Relaxed structures: AuCu4Al5

Films of AuCu4Al5 with (010) faces were cut to different thicknesses. Each has the bulk's composition, and bare surfaces. Indices refer to the conventional cell of the ordered crystal (Cm). The in-plane lattice was held at the bulk's, and all atoms relaxed.

The (010) surface of AuCu4Al5 (Cm), 4.1 Å film, relaxed in r2SCAN (VASP):
20
Lattice="9.9509 -0.007 0 -0.0371 7.0484 0 0 0 15.0553" pbc="T T F"
Au 3.933 1.079 6.311
Al 9.92 3.526 6.403
Al 1.259 0.996 6.482
Cu 7.454 3.71 6.481
Cu 6.001 5.928 6.476
Al 8.607 6.061 6.455
Al 6.505 1.392 6.629
Cu 2.421 3.356 6.556
Cu 4.966 3.552 6.649
Al 3.48 5.603 6.692
Cu 0.009 0.031 8.406
Al 8.474 2.076 8.363
Al 1.511 4.92 8.426
Cu 7.378 6.877 8.5
Cu 2.497 0.189 8.575
Cu 1.044 2.407 8.58
Al 3.65 2.541 8.6
Al 6.216 4.517 8.574
Al 4.963 0.005 8.652
Au 8.89 4.599 8.745

The (010) surface of AuCu4Al5 (Cm), 4.1 Å film, relaxed in PBEsol (VASP):
20
Lattice="9.9435 0.0005 0 -0.0318 7.0227 0 0 0 15.0553" pbc="T T F"
Au 3.932 1.083 6.324
Al 9.907 3.502 6.391
Al 1.234 0.926 6.473
Cu 7.454 3.736 6.482
Cu 6.006 5.911 6.501
Al 8.647 6.097 6.453
Al 6.501 1.412 6.64
Cu 2.417 3.319 6.552
Cu 4.964 3.548 6.592
Al 3.47 5.582 6.644
Al 8.457 2.07 8.411
Al 1.513 4.924 8.415
Cu 0.008 0.036 8.464
Cu 7.373 6.831 8.503
Cu 2.498 0.225 8.573
Cu 1.05 2.4 8.554
Al 3.691 2.585 8.602
Al 6.189 4.438 8.583
Au 8.888 4.594 8.732
Al 4.919 7.013 8.664

The (010) surface of AuCu4Al5 (Cm), 6.2 Å film, relaxed in r2SCAN (VASP):
30
Lattice="9.9509 -0.007 0 -0.0371 7.0484 0 0 0 17.1107" pbc="T T F"
Al 1.196 0.847 6.418
Al 9.914 3.458 6.427
Al 8.66 6.338 6.382
Au 3.889 1.029 6.458
Cu 4.978 3.53 6.507
Cu 7.471 3.775 6.533
Cu 6.071 5.96 6.533
Al 6.521 1.467 6.596
Cu 2.39 3.261 6.553
Al 3.465 5.503 6.678
Cu 9.937 0.13 8.555
Al 8.426 2.211 8.555
Cu 1.106 2.264 8.555
Al 3.733 2.659 8.555
Al 6.106 4.448 8.555
Al 1.542 4.74 8.555
Au 8.9 4.812 8.555
Cu 2.423 7.012 8.555
Al 4.949 7.012 8.555
Cu 7.365 7.035 8.555
Al 3.465 5.503 10.433
Al 6.521 1.467 10.515
Cu 2.39 3.261 10.557
Cu 4.978 3.53 10.604
Cu 7.471 3.775 10.577
Cu 6.071 5.96 10.577
Al 1.196 0.847 10.693
Au 3.889 1.029 10.653
Al 9.914 3.458 10.684
Al 8.66 6.338 10.729

The (010) surface of AuCu4Al5 (Cm), 6.2 Å film, relaxed in PBEsol (VASP):
30
Lattice="9.9435 0.0005 0 -0.0318 7.0227 0 0 0 17.1107" pbc="T T F"
Al 1.208 0.833 6.425
Al 9.909 3.458 6.402
Al 8.649 6.315 6.384
Au 3.896 1.034 6.451
Cu 4.975 3.527 6.498
Cu 7.467 3.782 6.516
Cu 6.057 5.937 6.54
Al 6.52 1.475 6.594
Cu 2.39 3.246 6.557
Al 3.452 5.492 6.644
Cu 9.939 0.117 8.555
Al 8.434 2.196 8.555
Cu 1.103 2.265 8.555
Al 3.743 2.665 8.555
Al 6.12 4.404 8.555
Al 1.535 4.75 8.555
Au 8.887 4.783 8.555
Cu 2.443 7.011 8.555
Al 4.947 6.983 8.555
Cu 7.363 7 8.555
Al 6.52 1.475 10.517
Al 3.452 5.492 10.466
Cu 2.39 3.246 10.554
Cu 4.975 3.527 10.613
Cu 7.467 3.782 10.595
Cu 6.057 5.937 10.571
Al 1.208 0.833 10.685
Au 3.896 1.034 10.66
Al 9.909 3.458 10.709
Al 8.649 6.315 10.727

The (010) surface of AuCu4Al5 (Cm), 8.2 Å film, relaxed in r2SCAN (VASP):
40
Lattice="9.9509 -0.007 0 -0.0371 7.0484 0 0 0 19.166" pbc="T T F"
Al 9.92 3.491 6.381
Al 8.639 6.272 6.416
Al 1.189 0.899 6.454
Au 3.895 1.048 6.459
Al 6.516 1.431 6.55
Cu 2.373 3.295 6.547
Cu 4.987 3.548 6.485
Cu 7.488 3.745 6.513
Cu 6.061 5.942 6.521
Al 3.458 5.538 6.557
Cu 0.003 0.092 8.533
Al 8.415 2.139 8.492
Al 3.747 2.79 8.511
Al 6.129 4.38 8.523
Al 1.555 4.815 8.503
Cu 2.486 0.012 8.584
Cu 1.111 2.318 8.6
Au 8.881 4.72 8.624
Al 4.937 6.954 8.552
Cu 7.347 6.982 8.587
Au 3.924 1.2 10.542
Al 1.172 0.86 10.643
Al 9.931 3.426 10.614
Cu 2.39 3.462 10.579
Cu 7.443 3.533 10.582
Cu 4.96 3.613 10.633
Cu 6.068 5.839 10.566
Al 6.549 1.287 10.663
Al 3.421 5.667 10.674
Al 8.704 6.31 10.655
Al 8.452 2.01 12.609
Cu 1.105 2.421 12.645
Al 1.522 4.958 12.616
Cu 7.33 6.816 12.619
Cu 0.03 0.027 12.681
Cu 2.531 0.224 12.653
Al 6.146 4.42 12.712
Au 8.852 4.569 12.707
Al 3.683 2.752 12.75
Al 4.926 7.019 12.785

The (010) surface of AuCu4Al5 (Cm), 8.2 Å film, relaxed in PBEsol (VASP):
40
Lattice="9.9435 0.0005 0 -0.0318 7.0227 0 0 0 19.166" pbc="T T F"
Al 1.199 0.88 6.445
Au 3.897 1.051 6.449
Al 9.915 3.496 6.361
Al 8.636 6.259 6.404
Al 6.514 1.438 6.542
Cu 2.378 3.273 6.543
Cu 4.983 3.537 6.466
Cu 7.48 3.756 6.504
Al 3.453 5.521 6.54
Cu 6.052 5.923 6.523
Cu 0.007 0.081 8.529
Al 8.415 2.124 8.499
Al 3.756 2.781 8.511
Al 6.126 4.352 8.523
Al 1.549 4.818 8.505
Cu 2.49 0.04 8.579
Cu 1.115 2.316 8.594
Au 8.868 4.7 8.612
Al 4.939 6.941 8.551
Cu 7.347 6.943 8.585
Al 1.17 0.841 10.643
Au 3.912 1.189 10.554
Cu 2.391 3.431 10.581
Al 9.927 3.43 10.615
Cu 4.963 3.593 10.637
Cu 7.446 3.552 10.587
Cu 6.071 5.827 10.572
Al 6.537 1.307 10.661
Al 3.427 5.635 10.668
Al 8.712 6.293 10.655
Al 8.44 2.01 12.626
Cu 1.096 2.412 12.643
Al 1.527 4.949 12.624
Cu 7.333 6.785 12.623
Cu 0.027 0.025 12.7
Cu 2.524 0.244 12.662
Al 6.155 4.392 12.721
Au 8.852 4.563 12.717
Al 3.68 2.748 12.762
Al 4.927 7.007 12.805
